Relaxed structures: IrPd3Si4

In IrPd3Si4, every Pd atom was replaced by Co, Ru or Pt. Each began in the structure of IrPd3Si4, and the atoms and the lattice relaxed within its symmetry.

IrCo3Si4 (Pm), held on the lattice of IrPd3Si4, spin-polarized, relaxed in PBE (VASP):
{"group": "Pm", "cell": {"a": 5.594, "b": 3.466, "c": 6.149, "beta": 90.29}, "sites": [["Co", "1a", 0.4971, 0, 0.711], ["Co", "1a", 0.9956, 0, 0.7897], ["Co", "1b", 0.5042, 0.5, 0.2899], ["Ir", "1b", 0.0024, 0.5, 0.2033], ["Si", "1a", 0.1936, 0, 0.4361], ["Si", "1a", 0.6844, 0, 0.0683], ["Si", "1b", 0.3172, 0.5, 0.9223], ["Si", "1b", 0.8055, 0.5, 0.5793]]}
